Relaxed structures: MnSe

In MnSe, every Se atom was replaced by S or Te. Each began in the structure of MnSe, and the atoms and the lattice relaxed within its symmetry.

MnSe (P63/mmc), spin-polarized, not the ground state, relaxed in PBEsol (GPAW) (doubtful):
{"group": "P6_3/mmc", "cell": {"a": 3.755, "c": 5.627}, "sites": [["Mn", "2a", 0, 0, 0], ["Se", "2d", "1/3", "2/3", 0.75]]}

MnSe (P63/mmc), spin-polarized, not the ground state, relaxed in SCAN (VASP) (doubtful):
{"group": "P6_3/mmc", "cell": {"a": 3.863, "c": 6.386}, "sites": [["Mn", "2a", 0, 0, 0], ["Se", "2d", "1/3", "2/3", 0.75]]}

MnS (P63/mmc), spin-polarized, not the ground state, relaxed in PBEsol (GPAW) (doubtful):
{"group": "P6_3/mmc", "cell": {"a": 3.177, "c": 5.717}, "sites": [["Mn", "2a", 0, 0, 0], ["S", "2d", "1/3", "2/3", 0.75]]}

MnTe (P63/mmc), spin-polarized, not the ground state, relaxed in PBEsol (GPAW) (doubtful):
{"group": "P6_3/mmc", "cell": {"a": 4.096, "c": 5.539}, "sites": [["Mn", "2a", 0, 0, 0], ["Te", "2d", "1/3", "2/3", 0.75]]}

MnTe (P63/mmc), spin-polarized, not the ground state, relaxed in PBE (Quantum ESPRESSO):
{"group": "P6_3/mmc", "cell": {"a": 4.238, "c": 5.941}, "sites": [["Mn", "2a", 0, 0, 0], ["Te", "2d", "1/3", "2/3", 0.75]]}

MnTe (P63/mmc), spin-polarized, not the ground state, relaxed in SCAN (VASP) (doubtful):
{"group": "P6_3/mmc", "cell": {"a": 4.146, "c": 6.684}, "sites": [["Mn", "2a", 0, 0, 0], ["Te", "2d", "1/3", "2/3", 0.75]]}

MnS (P63/mmc), held on the lattice of MnSe, spin-polarized, relaxed in PBEsol (GPAW) (doubtful):
{"group": "P6_3/mmc", "cell": {"a": 3.756, "c": 5.626}, "sites": [["Mn", "2a", 0, 0, 0], ["S", "2d", "1/3", "2/3", 0.75]]}

MnS (P63/mmc), held on the lattice of MnSe, spin-polarized, relaxed in PBE (Quantum ESPRESSO):
{"group": "P6_3/mmc", "cell": {"a": 3.856, "c": 5.962}, "sites": [["Mn", "2a", 0, 0, 0], ["S", "2d", "1/3", "2/3", 0.75]]}

MnS (P63/mmc), held on the lattice of MnSe, spin-polarized, relaxed in SCAN (VASP) (doubtful: it relaxed to a cell whose proportions differ from the given one's by over 8%):
{"group": "P6_3/mmc", "cell": {"a": 3.863, "c": 6.386}, "sites": [["Mn", "2a", 0, 0, 0], ["S", "2d", "1/3", "2/3", 0.75]]}
